Relaxed structures: La5ScZn4

The outermost plane of Zn on both faces of a (110) film of La5ScZn4 was replaced by Cu, Cd or Hg. The film has 30 atoms in its cell. They relaxed, at the in-plane lattice that an earlier step gave it.

A (110) film of La5ScZn4, about 8 Å thick, with Cu for the outermost Zn, relaxed in PBEsol:
30
Lattice="19.0618 0 0 0 5.2238 0 0 0 18.18" pbc="T T F"
La 0 2.612 6.519
La 3.629 2.612 6.494
La 7.122 2.612 6.518
La 11.94 2.612 6.518
La 15.432 2.612 6.494
Cu 1.811 0 6.85
Cu 5.472 0 6.808
Cu 13.59 0 6.808
Cu 17.251 0 6.85
Sc 9.531 0 7.043
La 0 0 9.09
La 3.645 0 9.09
La 7.243 0 9.09
La 11.819 0 9.09
La 15.416 0 9.09
Zn 1.819 2.612 9.09
Zn 5.417 2.612 9.09
Sc 9.531 2.612 9.09
Zn 13.645 2.612 9.09
Zn 17.243 2.612 9.09
Sc 9.531 0 11.137
Cu 1.811 0 11.33
Cu 17.251 0 11.33
Cu 5.472 0 11.372
Cu 13.59 0 11.372
La 0 2.612 11.661
La 3.629 2.612 11.686
La 7.122 2.612 11.662
La 11.94 2.612 11.662
La 15.432 2.612 11.686

A (110) film of La5ScZn4, about 8 Å thick, with Cu for the outermost Zn, relaxed in r2SCAN:
30
Lattice="19.0618 0 0 0 5.2238 0 0 0 18.18" pbc="T T F"
La 3.66 2.612 6.435
La 7.135 2.612 6.428
La 11.927 2.612 6.428
La 15.402 2.612 6.435
La 0 2.612 6.478
Cu 5.509 0 6.746
Cu 13.553 0 6.746
Cu 1.817 0 6.807
Cu 17.245 0 6.807
Sc 9.531 0 6.979
La 0 0 9.09
La 3.667 0 9.09
La 7.266 0 9.09
La 11.796 0 9.09
La 15.395 0 9.09
Zn 1.836 2.612 9.09
Zn 5.458 2.612 9.09
Sc 9.531 2.612 9.09
Zn 13.604 2.612 9.09
Zn 17.226 2.612 9.09
Sc 9.531 0 11.201
Cu 1.817 0 11.373
Cu 5.509 0 11.434
Cu 13.553 0 11.434
Cu 17.245 0 11.373
La 0 2.612 11.702
La 3.66 2.612 11.745
La 15.402 2.612 11.745
La 7.135 2.612 11.753
La 11.927 2.612 11.753
